Relaxed structures: Y3Sb2Te

In Y3Sb2Te, every Y atom was replaced by Sc, La or Dy. Each began in the structure of Y3Sb2Te, and the atoms and the lattice relaxed within its symmetry.

Y3Sb2Te (P-3m1), relaxed in OFR2 (VASP):
{"group": "P-3m1", "cell": {"a": 4.338, "c": 10.603}, "sites": [["Sb", "2d", "1/3", "2/3", 0.8338], ["Te", "1b", 0, 0, 0.5], ["Y", "1a", 0, 0, 0], ["Y", "2d", "1/3", "2/3", 0.324]]}

Y3Sb2Te (P-3m1), relaxed in HSE06 (our DFT code):
{"group": "P-3m1", "cell": {"a": 4.367, "c": 10.702}, "sites": [["Sb", "2d", "1/3", "2/3", 0.8339], ["Te", "1b", 0, 0, 0.5], ["Y", "1a", 0, 0, 0], ["Y", "2d", "1/3", "2/3", 0.3232]]}

Y3Sb2Te (P-3m1), relaxed in LDA (CP2K):
{"group": "P-3m1", "cell": {"a": 4.284, "c": 10.464}, "sites": [["Sb", "2d", "1/3", "2/3", 0.8342], ["Te", "1b", 0, 0, 0.5], ["Y", "1a", 0, 0, 0], ["Y", "2d", "1/3", "2/3", 0.3239]]}

Sc3Sb2Te (P-3m1), relaxed in PBEsol (our DFT code):
{"group": "P-3m1", "cell": {"a": 4.108, "c": 10.053}, "sites": [["Sb", "2d", "1/3", "2/3", 0.8348], ["Sc", "1a", 0, 0, 0], ["Sc", "2d", "1/3", "2/3", 0.3244], ["Te", "1b", 0, 0, 0.5]]}

Sc3Sb2Te (P-3m1), relaxed in OFR2 (VASP):
{"group": "P-3m1", "cell": {"a": 4.128, "c": 10.11}, "sites": [["Sb", "2d", "1/3", "2/3", 0.8346], ["Sc", "1a", 0, 0, 0], ["Sc", "2d", "1/3", "2/3", 0.3233], ["Te", "1b", 0, 0, 0.5]]}

Sc3Sb2Te (P-3m1), relaxed in HSE06 (our DFT code):
{"group": "P-3m1", "cell": {"a": 4.146, "c": 10.17}, "sites": [["Sb", "2d", "1/3", "2/3", 0.8346], ["Sc", "1a", 0, 0, 0], ["Sc", "2d", "1/3", "2/3", 0.3226], ["Te", "1b", 0, 0, 0.5]]}

Sc3Sb2Te (P-3m1), relaxed in LDA (CP2K):
{"group": "P-3m1", "cell": {"a": 4.07, "c": 9.96}, "sites": [["Sb", "2d", "1/3", "2/3", 0.835], ["Sc", "1a", 0, 0, 0], ["Sc", "2d", "1/3", "2/3", 0.3239], ["Te", "1b", 0, 0, 0.5]]}

La3Sb2Te (P-3m1), relaxed in OFR2 (VASP):
{"group": "P-3m1", "cell": {"a": 4.569, "c": 11.161}, "sites": [["La", "1a", 0, 0, 0], ["La", "2d", "1/3", "2/3", 0.3264], ["Sb", "2d", "1/3", "2/3", 0.8326], ["Te", "1b", 0, 0, 0.5]]}

La3Sb2Te (P-3m1), relaxed in HSE06 (our DFT code):
{"group": "P-3m1", "cell": {"a": 4.603, "c": 11.285}, "sites": [["La", "1a", 0, 0, 0], ["La", "2d", "1/3", "2/3", 0.3251], ["Sb", "2d", "1/3", "2/3", 0.8327], ["Te", "1b", 0, 0, 0.5]]}

La3Sb2Te (P-3m1), relaxed in LDA (CP2K):
{"group": "P-3m1", "cell": {"a": 4.534, "c": 11.068}, "sites": [["La", "1a", 0, 0, 0], ["La", "2d", "1/3", "2/3", 0.3262], ["Sb", "2d", "1/3", "2/3", 0.833], ["Te", "1b", 0, 0, 0.5]]}

Sc3Sb2Te (P-3m1), held on the lattice of Y3Sb2Te, relaxed in r2SCAN (our DFT code):
{"group": "P-3m1", "cell": {"a": 4.386, "c": 10.731}, "sites": [["Sb", "2d", "1/3", "2/3", 0.835], ["Sc", "1a", 0, 0, 0], ["Sc", "2d", "1/3", "2/3", 0.3152], ["Te", "1b", 0, 0, 0.5]]}

Sc3Sb2Te (P-3m1), held on the lattice of Y3Sb2Te, relaxed in PBEsol (our DFT code):
{"group": "P-3m1", "cell": {"a": 4.325, "c": 10.563}, "sites": [["Sb", "2d", "1/3", "2/3", 0.8353], ["Sc", "1a", 0, 0, 0], ["Sc", "2d", "1/3", "2/3", 0.3173], ["Te", "1b", 0, 0, 0.5]]}

Sc3Sb2Te (P-3m1), held on the lattice of Y3Sb2Te, relaxed in OFR2 (VASP):
{"group": "P-3m1", "cell": {"a": 4.338, "c": 10.604}, "sites": [["Sb", "2d", "1/3", "2/3", 0.8349], ["Sc", "1a", 0, 0, 0], ["Sc", "2d", "1/3", "2/3", 0.3168], ["Te", "1b", 0, 0, 0.5]]}

Sc3Sb2Te (P-3m1), held on the lattice of Y3Sb2Te, relaxed in HSE06 (our DFT code):
{"group": "P-3m1", "cell": {"a": 4.367, "c": 10.701}, "sites": [["Sb", "2d", "1/3", "2/3", 0.8352], ["Sc", "1a", 0, 0, 0], ["Sc", "2d", "1/3", "2/3", 0.3142], ["Te", "1b", 0, 0, 0.5]]}

Sc3Sb2Te (P-3m1), held on the lattice of Y3Sb2Te, relaxed in LDA (CP2K):
{"group": "P-3m1", "cell": {"a": 4.284, "c": 10.463}, "sites": [["Sb", "2d", "1/3", "2/3", 0.8353], ["Sc", "1a", 0, 0, 0], ["Sc", "2d", "1/3", "2/3", 0.3172], ["Te", "1b", 0, 0, 0.5]]}
